Relaxed structures: SiP

In SiP, every Si atom was replaced by Ge, Sn or Pb. Each began in the structure of SiP, and the atoms and the lattice relaxed within its symmetry.

SiP (R-3m), relaxed in r2SCAN+D3(BJ) (VASP):
{"group": "R-3m", "cell": {"a": 3.516, "c": 22.617}, "sites": [["P", "6c", 0, 0, 0.2385], ["Si", "6c", 0, 0, 0.0514]]}

SiP (R-3m), relaxed in rev-vdW-DF2 (VASP):
{"group": "R-3m", "cell": {"a": 3.536, "c": 22.517}, "sites": [["P", "6c", 0, 0, 0.2365], ["Si", "6c", 0, 0, 0.052]]}

SiP (R-3m), relaxed in LDA (GPAW):
{"group": "R-3m", "cell": {"a": 3.498, "c": 21.949}, "sites": [["P", "6c", 0, 0, 0.2346], ["Si", "6c", 0, 0, 0.0529]]}

SiP (R-3m), relaxed in r2SCAN+rVV10 (VASP):
{"group": "R-3m", "cell": {"a": 3.524, "c": 22.761}, "sites": [["P", "6c", 0, 0, 0.2388], ["Si", "6c", 0, 0, 0.0512]]}

SiP (R-3m), relaxed in vdW-DF-C09 (SIESTA):
{"group": "R-3m", "cell": {"a": 3.541, "c": 22.321}, "sites": [["P", "6c", 0, 0, 0.2341], ["Si", "6c", 0, 0, 0.0528]]}

GeP (R-3m), relaxed in r2SCAN+D3(BJ) (VASP):
{"group": "R-3m", "cell": {"a": 3.619, "c": 22.856}, "sites": [["Ge", "6c", 0, 0, 0.0534], ["P", "6c", 0, 0, 0.2344]]}

GeP (R-3m), relaxed in LDA (GPAW):
{"group": "R-3m", "cell": {"a": 3.606, "c": 21.86}, "sites": [["Ge", "6c", 0, 0, 0.0559], ["P", "6c", 0, 0, 0.2288]]}

GeP (R-3m), relaxed in r2SCAN+rVV10 (VASP):
{"group": "R-3m", "cell": {"a": 3.632, "c": 23.032}, "sites": [["Ge", "6c", 0, 0, 0.0532], ["P", "6c", 0, 0, 0.2348]]}

SnP (R-3m), relaxed in r2SCAN+D3(BJ) (VASP):
{"group": "R-3m", "cell": {"a": 3.92, "c": 24.125}, "sites": [["P", "6c", 0, 0, 0.2274], ["Sn", "6c", 0, 0, 0.059]]}

SnP (R-3m), relaxed in rev-vdW-DF2 (VASP):
{"group": "R-3m", "cell": {"a": 3.949, "c": 23.904}, "sites": [["P", "6c", 0, 0, 0.2243], ["Sn", "6c", 0, 0, 0.0602]]}

SnP (R-3m), relaxed in LDA (GPAW):
{"group": "R-3m", "cell": {"a": 3.882, "c": 23.176}, "sites": [["P", "6c", 0, 0, 0.2225], ["Sn", "6c", 0, 0, 0.0609]]}

SnP (R-3m), relaxed in r2SCAN+rVV10 (VASP):
{"group": "R-3m", "cell": {"a": 3.927, "c": 24.2}, "sites": [["P", "6c", 0, 0, 0.2273], ["Sn", "6c", 0, 0, 0.0588]]}

PbP (R-3m), unstable to distortion according to a learned potential, relaxed in r2SCAN+D3(BJ) (VASP):
{"group": "R-3m", "cell": {"a": 4.069, "c": 23.915}, "sites": [["P", "6c", 0, 0, 0.2178], ["Pb", "6c", 0, 0, 0.0648]]}

PbP (R-3m), unstable to distortion according to a learned potential, relaxed in rev-vdW-DF2 (VASP):
{"group": "R-3m", "cell": {"a": 4.098, "c": 23.966}, "sites": [["P", "6c", 0, 0, 0.2129], ["Pb", "6c", 0, 0, 0.067]]}

PbP (R-3m), unstable to distortion according to a learned potential, relaxed in LDA (GPAW):
{"group": "R-3m", "cell": {"a": 4.004, "c": 23.405}, "sites": [["P", "6c", 0, 0, 0.2132], ["Pb", "6c", 0, 0, 0.066]]}

PbP (R-3m), unstable to distortion according to a learned potential, relaxed in r2SCAN+rVV10 (VASP):
{"group": "R-3m", "cell": {"a": 4.087, "c": 23.917}, "sites": [["P", "6c", 0, 0, 0.2167], ["Pb", "6c", 0, 0, 0.065]]}

PbP (R-3m), unstable to distortion according to a learned potential, relaxed in vdW-DF-C09 (SIESTA):
{"group": "R-3m", "cell": {"a": 4.08, "c": 23.9}, "sites": [["P", "6c", 0, 0, 0.2113], ["Pb", "6c", 0, 0, 0.0665]]}

GeP (R-3m), held on the lattice of SiP, relaxed in r2SCAN+D3(BJ) (VASP):
{"group": "R-3m", "cell": {"a": 3.516, "c": 22.615}, "sites": [["Ge", "6c", 0, 0, 0.0538], ["P", "6c", 0, 0, 0.232]]}

GeP (R-3m), held on the lattice of SiP, relaxed in rev-vdW-DF2 (VASP):
{"group": "R-3m", "cell": {"a": 3.536, "c": 22.511}, "sites": [["Ge", "6c", 0, 0, 0.0548], ["P", "6c", 0, 0, 0.2294]]}

GeP (R-3m), held on the lattice of SiP, relaxed in LDA (GPAW):
{"group": "R-3m", "cell": {"a": 3.499, "c": 21.941}, "sites": [["Ge", "6c", 0, 0, 0.0556], ["P", "6c", 0, 0, 0.2273]]}

GeP (R-3m), held on the lattice of SiP, relaxed in r2SCAN+rVV10 (VASP):
{"group": "R-3m", "cell": {"a": 3.524, "c": 22.744}, "sites": [["Ge", "6c", 0, 0, 0.0536], ["P", "6c", 0, 0, 0.2321]]}
